Computed properties of Bi2Si3S9 (P63/m)

This crystal was modelled from Bi2Si3O9 (P63/m) by replacing O by S.

VASP relaxed the cell in HSE06+D3, with PBE PAW potentials (Si, S, Bi_d), a 520 eV cutoff, Gaussian smearing of 0.02 eV, 25% exact exchange screened at 0.2 1/Å, and energies, forces and stresses corrected to twice the k-points along each axis by r2SCAN's change. That geometry also served for SCAN (VASP). A copy was also relaxed with r2SCAN+D3(BJ) (VASP) and the machine-learned potential SevenNet-0+D3(BJ).

Computing times, on virtual CPUs of a shared AMD EPYC server
Method | k-points | One run
HSE06+D3 (VASP) | 2×2×2 | 11 min on 16 CPUs
r2SCAN+D3(BJ) (VASP) | 3×3×2 | 4.5 min on 6 CPUs
SCAN (VASP) | 3×3×2 | 11 min on 4 CPUs
TASK (VASP) | 3×3×2 | 14 min on 4 CPUs
HSE12 (VASP) | 2×2×1 | 4.5 min on 12 CPUs
SevenNet-0+D3(BJ) | n/a | under 1 s on 1 CPU
One run is the wall time to compute the 28-atom cell from scratch, at fixed geometry with those k-points, plus any analysis of its bands, orbitals and charges, which differs between methods. Semilocal runs correct the energies, forces and stresses of HSE06+D3 (VASP) for a coarse k-mesh, and a single run's time leaves them out.

A machine-learned potential finds that this structure, once disturbed, distorts and gains at least 7 meV per atom. Spin-orbit coupling is left out of the properties listed below, though the crystal holds Bi. The formation energy's elemental references include the S8 molecule. HSE06+D3 (VASP): In tests on layered crystals, this functional mostly had a layer's own lattice within 1%, but put the layers 2 to 3% too far apart. The HSE06+D3 k-mesh is coarse, which can put its gap about 0.1 eV off.

Hexagonal, P63/m (No. 176), with a = 8.431 Å, c = 11.892 Å
S 6h (0.2238, 0.2796, 1/4), 12i (0.4001, 0.0487, 0.0998)
Si 6h (0.2703, 0.0554, 1/4)
Bi 4f (2/3, 1/3, 0.0032)

Si has 4 S at 2.11 to 2.13 Å; Bi has 6 S at 2.60 to 3.22 Å.

Property | HSE06+D3 | r2SCAN+D3(BJ) | SevenNet-0+D3(BJ) | SCAN
Band gap (eV) | 2.82 | 2.21 | n/a | 2.16
Formation energy (eV/atom) | n/a | −0.579 | −0.548 | n/a
Volume per atom (Å³) | 26.14 | 25.78 | 25.60 | n/a
Harmonic-mean electron mass (m_e) | n/a | 0.912 | n/a | 0.822
Harmonic-mean hole mass (m_e) | n/a | 3.05 | n/a | 1.41

In HSE06+D3 the gap is nearly direct; the valence edge is mainly S p.

At 0 K, SevenNet-0+D3(BJ) finds a vibration that is very soft or unstable.